Relaxed structures: Mo4S3Se5

The amount of As in Mo4S3Se5 was varied, by putting it in place of one Se atom (site 2 of 5) in cells of 24 and 12 atoms. In each cell the atoms and the lattice relaxed.

Mo4S3Se5 (Pm), relaxed in PBE+D3(BJ) (GPAW):
{"group": "Pm", "cell": {"a": 5.582, "b": 3.226, "c": 12.553, "beta": 90.45}, "sites": [["Mo", "1a", 0.3252, 0, 0.7472], ["Mo", "1a", 0.6718, 0, 0.2507], ["Mo", "1b", 0.1719, 0.5, 0.2506], ["Mo", "1b", 0.831, 0.5, 0.7466], ["S", "1a", 0.3405, 0, 0.3718], ["S", "1b", 0.1603, 0.5, 0.6252], ["S", "1b", 0.8365, 0.5, 0.1296], ["Se", "1a", 0.336, 0, 0.1144], ["Se", "1a", 0.6577, 0, 0.6123], ["Se", "1a", 0.6645, 0, 0.8812], ["Se", "1b", 0.1632, 0.5, 0.8834], ["Se", "1b", 0.8414, 0.5, 0.387]]}

As substituting for Se (site 2 of 5) in Mo4S3Se5 (Pm), 10% As, relaxed in PBE+D3(BJ) (GPAW):
24
Lattice="-5.5995 3.2358 0.0184 5.5995 3.2358 -0.0184 0.0453 -3.2358 -12.3058" pbc="T T T"
Se -3.685 0.008 -10.882
Se 1.914 -0.008 -10.9
S -0.861 -1.618 -10.698
S -0.875 1.618 -10.694
Mo 0.998 -1.618 -9.184
Mo -1.806 0 -9.187
Mo 3.793 0 -9.205
Mo 0.995 1.618 -9.19
S 1.937 0.003 -7.693
S 1.937 3.233 -7.693
As -0.863 1.618 -7.479
Se 4.734 1.618 -7.515
Se -1.888 0.013 -4.822
Se -1.888 3.223 -4.822
S 0.905 1.618 -4.67
S -4.684 1.618 -4.647
Mo 1.833 3.234 -3.155
Mo -0.935 4.854 -3.151
Mo -0.933 1.618 -3.139
Mo -3.767 3.238 -3.136
Se -1.876 3.239 -1.456
Se 3.723 3.233 -1.474
Se 0.921 1.618 -1.438
Se 0.918 4.854 -1.442

As substituting for Se (site 2 of 5) in Mo4S3Se5 (Pm), 20% As, relaxed in PBE+D3(BJ) (GPAW):
12
Lattice="0 -3.2187 0 -5.6037 0 0.0179 0.0442 0 -12.3113" pbc="T T T"
Se -3.679 0 -10.893
S -0.868 -1.609 -10.696
Mo -4.606 -1.609 -9.161
Mo -1.81 0 -9.19
S -3.666 0 -7.672
As -0.848 -1.609 -7.456
Se -1.89 0 -4.836
S -4.705 -1.609 -4.666
Mo -0.938 -1.609 -3.15
Mo -3.773 0 -3.15
Se -1.886 0 -1.461
Se -4.688 -1.609 -1.43
